Relaxed structures: GaAlN2

Films of GaAlN2 with (010) faces were cut to different thicknesses. Each has the bulk's composition, and bare surfaces. Indices refer to the conventional cell of the ordered crystal (Pna21). On the hexagonal axes of the simpler crystal in which Al and Ga aren't told apart, (010) is of the type {11-20}. The in-plane lattice was held at the bulk's, and all atoms relaxed.

GaAlN2 (Pna21), relaxed in r2SCAN (VASP):
{"group": "Pna2_1", "cell": {"a": 5.448, "b": 6.286, "c": 5.094}, "sites": [["Al", "4a", 0.0822, 0.1251, 0.0018], ["Ga", "4a", 0.0851, 0.6247, 0.0016], ["N", "4a", 0.0777, 0.1191, 0.6305], ["N", "4a", 0.0887, 0.631, 0.6161]]}

The (010) surface of GaAlN2 (Pna21), 6.3 Å film, relaxed in r2SCAN (VASP):
16
Lattice="5.0944 0 0 0 5.4481 0 0 0 17.7828" pbc="T T F"
N 4.45 0.474 6.504
N 1.84 2.302 6.572
Ga 2.634 0.637 6.739
Al 0.079 2.102 6.745
Al 2.514 3.193 8.038
Ga 5.07 4.962 8.036
N 4.405 3.145 8.058
N 1.932 4.976 8.146
N 1.932 2.252 9.637
N 4.405 0.421 9.725
Al 2.514 0.469 9.744
Ga 5.07 2.238 9.747
Ga 2.634 3.361 11.044
Al 0.079 4.826 11.038
N 1.84 5.026 11.211
N 4.45 3.198 11.279

The (010) surface of GaAlN2 (Pna21), 6.3 Å film, relaxed in PBEsol (VASP):
16
Lattice="5.0964 0 0 0 5.4492 0 0 0 17.7828" pbc="T T F"
N 4.448 0.465 6.505
N 1.848 2.302 6.557
Ga 2.638 0.641 6.749
Al 0.08 2.099 6.746
Al 2.513 3.194 8.038
Ga 5.071 4.965 8.039
N 4.41 3.151 8.063
N 1.925 4.98 8.142
N 1.925 2.256 9.641
N 4.41 0.427 9.72
Al 2.513 0.469 9.745
Ga 5.071 2.241 9.744
Ga 2.638 3.365 11.034
Al 0.08 4.823 11.037
N 1.848 5.026 11.226
N 4.448 3.19 11.278

The (010) surface of GaAlN2 (Pna21), 9.4 Å film, relaxed in r2SCAN (VASP):
24
Lattice="5.0944 0 0 0 5.4481 0 0 0 20.9275" pbc="T T F"
N 4.456 0.471 6.502
N 1.846 2.299 6.574
Ga 2.639 0.632 6.728
Al 0.083 2.1 6.734
N 4.411 3.148 8.053
Al 2.519 3.185 8.053
N 1.934 4.966 8.138
Ga 5.072 4.969 8.052
N 1.951 2.252 9.634
N 4.42 0.415 9.707
Al 2.527 0.451 9.694
Ga 5.078 2.255 9.696
Ga 2.53 3.193 11.232
N 1.872 5.033 11.22
Al 5.074 4.997 11.234
N 4.498 3.196 11.294
N 4.481 0.482 12.79
Ga 2.525 0.479 12.875
N 1.864 2.3 12.874
Al 5.066 2.263 12.874
Al 2.631 3.348 14.194
Ga 0.092 4.816 14.2
N 4.393 3.149 14.353
N 1.908 4.977 14.426

The (010) surface of GaAlN2 (Pna21), 12.6 Å film, relaxed in r2SCAN (VASP):
32
Lattice="5.0944 0 0 0 5.4481 0 0 0 24.0722" pbc="T T F"
N 4.457 0.474 6.506
N 1.848 2.301 6.574
Ga 2.641 0.634 6.73
Al 0.085 2.103 6.734
Al 2.521 3.185 8.054
N 4.413 3.151 8.054
N 1.936 4.966 8.139
Ga 5.074 4.972 8.055
N 1.954 2.252 9.633
N 4.423 0.416 9.712
Al 2.531 0.453 9.691
Ga 5.081 2.255 9.692
Ga 2.532 3.189 11.242
N 1.875 5.026 11.217
Al 5.078 5 11.246
N 4.496 3.206 11.288
Ga 2.532 0.464 12.83
N 4.496 0.482 12.785
Al 5.078 2.276 12.826
N 1.875 2.302 12.855
N 4.423 3.14 14.36
Al 2.531 3.177 14.381
N 1.954 4.976 14.439
Ga 5.081 4.98 14.38
N 1.936 2.242 15.933
N 4.413 0.427 16.018
Al 2.521 0.461 16.018
Ga 5.074 2.248 16.017
Ga 2.641 3.358 17.342
Al 0.085 4.827 17.339
N 1.848 5.025 17.498
N 4.457 3.198 17.567

The (010) surface of GaAlN2 (Pna21), 12.6 Å film, relaxed in PBEsol (VASP):
32
Lattice="5.0964 0 0 0 5.4492 0 0 0 24.0722" pbc="T T F"
N 4.457 0.464 6.503
N 1.857 2.301 6.561
Ga 2.646 0.638 6.737
Al 0.088 2.1 6.735
Al 2.521 3.186 8.054
N 4.419 3.157 8.06
N 1.93 4.97 8.133
Ga 5.075 4.975 8.056
N 1.949 2.258 9.638
N 4.429 0.421 9.707
Al 2.53 0.454 9.69
Ga 5.084 2.258 9.691
Ga 2.533 3.187 11.242
N 1.879 5.022 11.222
Al 5.078 5 11.246
N 4.492 3.202 11.282
Ga 2.533 0.463 12.83
N 4.492 0.478 12.791
N 1.879 2.298 12.85
Al 5.078 2.275 12.826
N 4.429 3.146 14.365
Al 2.53 3.179 14.382
N 1.949 4.982 14.434
Ga 5.084 4.982 14.381
N 1.93 2.246 15.94
N 4.419 0.432 16.012
Al 2.521 0.461 16.018
Ga 5.075 2.251 16.016
Ga 2.646 3.363 17.335
Al 0.088 4.825 17.337
N 1.857 5.025 17.511
N 4.457 3.189 17.569

The (010) surface of GaAlN2 (Pna21), 15.7 Å film, relaxed in r2SCAN (VASP):
40
Lattice="5.0944 0 0 0 5.4481 0 0 0 27.2169" pbc="T T F"
N 4.459 0.473 6.504
N 1.849 2.301 6.575
Ga 2.643 0.634 6.729
Al 0.087 2.102 6.734
N 4.415 3.15 8.054
Al 2.522 3.185 8.055
N 1.937 4.966 8.138
Ga 5.075 4.971 8.054
N 1.955 2.252 9.634
N 4.425 0.416 9.711
Al 2.532 0.452 9.69
Ga 5.082 2.255 9.693
Ga 2.532 3.188 11.245
N 1.876 5.026 11.217
Al 5.079 5.001 11.246
N 4.497 3.207 11.288
Ga 2.535 0.464 12.826
N 4.498 0.482 12.784
Al 5.08 2.275 12.823
N 1.877 2.302 12.86
N 4.424 3.146 14.357
Al 2.533 3.173 14.394
N 1.951 4.966 14.433
Ga 5.082 4.984 14.391
N 1.95 2.241 15.929
Al 2.531 0.447 15.971
N 4.423 0.422 16
Ga 5.08 2.26 15.972
Ga 2.535 3.193 17.524
N 1.878 5.032 17.506
Al 5.079 4.996 17.527
N 4.502 3.196 17.583
N 4.484 0.482 19.078
Ga 2.528 0.477 19.163
N 1.868 2.298 19.163
Al 5.069 2.263 19.162
Al 2.634 3.346 20.483
Ga 0.095 4.814 20.488
N 4.396 3.147 20.642
N 1.912 4.975 20.713

The (010) surface of GaAlN2 (Pna21), 15.7 Å film, relaxed in PBEsol (VASP):
40
Lattice="5.0964 0 0 0 5.4492 0 0 0 27.2169" pbc="T T F"
N 4.458 0.464 6.503
N 1.858 2.3 6.562
Ga 2.648 0.638 6.737
Al 0.089 2.1 6.736
Al 2.522 3.185 8.055
N 4.421 3.157 8.061
N 1.932 4.97 8.133
Ga 5.077 4.975 8.056
N 1.95 2.257 9.639
N 4.43 0.421 9.707
Al 2.531 0.453 9.69
Ga 5.085 2.258 9.691
Ga 2.534 3.186 11.245
N 1.88 5.021 11.222
Al 5.079 5 11.247
N 4.493 3.203 11.282
Ga 2.536 0.462 12.826
N 4.494 0.478 12.79
Al 5.081 2.274 12.823
N 1.882 2.297 12.854
Al 2.533 3.175 14.394
N 4.43 3.152 14.363
N 1.946 4.972 14.427
Ga 5.084 4.987 14.391
N 1.945 2.246 15.934
Al 2.531 0.449 15.97
N 4.428 0.428 15.995
Ga 5.082 2.263 15.972
Ga 2.537 3.192 17.526
N 1.882 5.028 17.51
Al 5.079 4.996 17.527
N 4.498 3.192 17.578
N 4.48 0.479 19.084
Ga 2.528 0.474 19.161
N 1.872 2.292 19.156
Al 5.07 2.264 19.162
Al 2.637 3.349 20.481
Ga 0.099 4.812 20.48
N 4.407 3.149 20.655
N 1.91 4.985 20.714
